Relaxed structures: Zn2HfSnO6

In Zn2HfSnO6, one Sn atom in 4 was replaced by In or Sb. All runs used one cell of 40 atoms, in which the atoms and the lattice relaxed.

Sb substituting for Sn in Zn2HfSnO6 (R3), 1 in 4, relaxed in PBE:
{"group": "R3", "cell": {"a": 10.712, "c": 14.451}, "sites": [["Hf", "3a", 0, 0, 0.4978], ["Hf", "9b", 0.1658, 0.3335, 0.8302], ["O", "9b", 0.0141, 0.342, 0.4232], ["O", "9b", 0.0164, 0.1795, 0.9258], ["O", "9b", 0.0176, 0.8432, 0.4254], ["O", "9b", 0.0191, 0.6759, 0.9278], ["O", "9b", 0.1575, 0.4825, 0.9275], ["O", "9b", 0.1579, 0.6735, 0.4251], ["O", "9b", 0.158, 0.0105, 0.5937], ["O", "9b", 0.1605, 0.154, 0.0922], ["Sb", "3a", 0, 0, 0.0018], ["Sn", "9b", 0.1666, 0.3339, 0.335], ["Zn", "3a", 0, 0, 0.2372], ["Zn", "3a", 0, 0, 0.7171], ["Zn", "9b", 0.0026, 0.503, 0.2315], ["Zn", "9b", 0.1676, 0.8314, 0.0484]]}
